Relaxed structures: ZrTaTi2Si4

Biaxial strain was applied to ZrTaTi2Si4 in the (100) plane. Positive strain is tensile. Indices refer to the conventional cell of the ordered crystal (Pmmm). The atoms and the rest of the lattice relaxed, so that the only stress is the imposed one.

ZrTaTi2Si4 (Pmmm), -1.2% biaxial strain in the (100) plane, relaxed in PBEsol (GPAW):
{"group": "Pmmm", "cell": {"a": 3.694, "b": 4.38, "c": 7.495}, "sites": [["Si", "2q", 0, 0, 0.2443], ["Si", "2t", 0.5, 0.5, 0.2438], ["Ta", "1b", 0.5, 0, 0], ["Ti", "1e", 0, 0.5, 0], ["Ti", "1g", 0, 0.5, 0.5], ["Zr", "1d", 0.5, 0, 0.5]]}

ZrTaTi2Si4 (Pmmm), -2.4% biaxial strain in the (100) plane, relaxed in PBEsol (GPAW):
{"group": "Pmmm", "cell": {"a": 3.741, "b": 4.327, "c": 7.404}, "sites": [["Si", "2q", 0, 0, 0.2446], ["Si", "2t", 0.5, 0.5, 0.2438], ["Ta", "1b", 0.5, 0, 0], ["Ti", "1e", 0, 0.5, 0], ["Ti", "1g", 0, 0.5, 0.5], ["Zr", "1d", 0.5, 0, 0.5]]}

ZrTaTi2Si4 (Pmmm), -3.6% biaxial strain in the (100) plane, relaxed in PBEsol (GPAW):
{"group": "Pmmm", "cell": {"a": 3.797, "b": 4.274, "c": 7.313}, "sites": [["Si", "2q", 0, 0, 0.2448], ["Si", "2t", 0.5, 0.5, 0.2438], ["Ta", "1b", 0.5, 0, 0], ["Ti", "1e", 0, 0.5, 0], ["Ti", "1g", 0, 0.5, 0.5], ["Zr", "1d", 0.5, 0, 0.5]]}

ZrTaTi2Si4 (Pmmm), -3.6% biaxial strain in the (100) plane, other dimensions held, relaxed in PBEsol (GPAW):
{"group": "Pmmm", "cell": {"a": 3.65, "b": 4.274, "c": 7.313}, "sites": [["Si", "2q", 0, 0, 0.2452], ["Si", "2t", 0.5, 0.5, 0.2443], ["Ta", "1b", 0.5, 0, 0], ["Ti", "1e", 0, 0.5, 0], ["Ti", "1g", 0, 0.5, 0.5], ["Zr", "1d", 0.5, 0, 0.5]]}
